Computed properties of Y4H11F (Cm)

Y4H11F was built from NpF3 (P63/mmc) by replacing Np by La, then replacing 91.7% of the F by H in an ordered pattern, then replacing La by Y.

How was it computed?
Structure relaxed by r2SCAN in our DFT code. Also run on that structure: the hybrid HSE06 (our DFT code). Relaxed separately: PBEsol (our DFT code).

Computing times, on virtual CPUs of a shared AMD EPYC server
Method | k-points | One run
r2SCAN (our DFT code) | 7×5×7 | 85 s on 1 CPU
r2SCAN (VASP) | 7×5×7 | not given
PBEsol (our DFT code) | 7×5×7 | 66 s on 1 CPU
r2SCAN-L (VASP) | 7×5×7 | not given
r2SCAN+D3(BJ) (our DFT code) | 7×5×7 | 50 s on 1 CPU
HSE06 (our DFT code) | 7×5×7 | 3.2 min on 4 CPUs
N12-SX (VASP) | 4×3×4 | not given
One run is the wall time to compute the 16-atom cell from scratch, at fixed geometry with those k-points, plus any analysis of its bands, orbitals and charges, which differs between methods.

Where are the atoms?
The crystal is monoclinic (Cm). Its primitive cell in POSCAR format:
Y4H11F
1.0
-1.8316 3.1724 0
-5.5243 -3.1895 -0.0035
3.681 0.0103 6.7203
H F Y
11 1 4
Direct
0.4496 0.1014 0.8992
0.953 0.639 0.9059
0.292 0.9657 0.584
0.7953 0.4547 0.5905
0.3829 0.3811 0.7658
0.8637 0.8636 0.7275
0.1295 0.1288 0.259
0.6397 0.6414 0.2794
0.7017 0.04 0.4033
0.2101 0.5345 0.4203
0.5474 0.8783 0.0948
0.0395 0.378 0.0791
0.1248 0.7944 0.2497
0.6265 0.2936 0.2531
0.87 0.1995 0.7401
0.3741 0.7059 0.7483

What does the calculation predict?
Band gap (eV): r2SCAN gives 0.54, HSE06 gives 0.89, PBEsol gives 0.00
Formation energy (eV/atom): r2SCAN gives −1.005, PBEsol gives −0.946
Volume per atom (Å³): r2SCAN gives 9.81, PBEsol gives 9.51
Bulk modulus (GPa): PBEsol gives 90
Harmonic-mean electron mass (m_e): r2SCAN gives 0.603, HSE06 gives 0.567

In r2SCAN the gap is indirect; the valence edge is mainly H s; the conduction edge is mainly Y d.

What is known of its stability?
At 0 K, PBEsol finds no imaginary vibration at the zone centre, though the machine-learned potential PET-MAD-S 1.6 finds it unstable, with imaginary vibration in a supercell of 64 atoms (down to 120i cm⁻¹).